Cu2GaBS4 (I-42m)

This crystal was derived from Cu2GaAlS4 (I-42m) by replacing Al by B.

The geometry is from r2SCAN (our DFT code, 500 eV cutoff) under symmetry constraints. Single-point runs followed with the hybrid HSE06 (VASP). Values from PBEsol (our DFT code) follow a separate relaxation.

Computing times, on virtual CPUs of a shared AMD EPYC server
Method | k-points | One run
r2SCAN (our DFT code) | 7×7×7 | 51 s on 1 CPU
PBEsol (our DFT code) | 7×7×7 | 41 s on 1 CPU
MVS (VASP) | 7×7×7 | not given
N12-SX (VASP) | 4×4×4 | not given
HSE06 (VASP) | 4×4×4 | not given
One run is the wall time to compute the 8-atom cell from scratch, at fixed geometry with those k-points, plus any analysis of its bands, orbitals and charges, which differs between methods.

The formation energy's elemental references include the S8 molecule.

The crystal is tetragonal (I-42m). Its primitive cell in JSON:
{"lattice_angstrom": [[-2.4966, 2.4966, 5.2023], [2.4966, -2.4966, 5.2023], [2.4966, 2.4966, -5.2023]], "species": ["B", "S", "S", "S", "S", "Cu", "Cu", "Ga"], "fractional": [[0.5, 0.5, 0.0], [0.1658, 0.6035, 0.0], [0.3965, 0.3965, 0.5622], [0.6035, 0.1658, 0.0], [0.8342, 0.8342, 0.4378], [0.25, 0.75, 0.5], [0.75, 0.25, 0.5], [0.0, 0.0, 0.0]]}

Ga has 4 S at 2.32 Å; Cu has 4 S at 2.26 Å; B has 4 S at 1.96 Å.

Property | r2SCAN | HSE06 | PBEsol
Band gap (eV) | 1.02 | 1.89 | 0.67
Formation energy (eV/atom) | −0.558 | n/a | −0.490
Volume per atom (Å³) | 16.21 | n/a | 15.91
Bulk modulus (GPa) | n/a | n/a | 106
Harmonic-mean hole mass (m_e) | 0.46 | n/a | 0.38
Shear modulus (GPa) | n/a | n/a | 47

In r2SCAN the gap is direct; the valence edge is mainly S p and Cu d; the conduction edge is mainly Ga s and S s.

At 0 K, r2SCAN finds no imaginary vibration at the zone centre.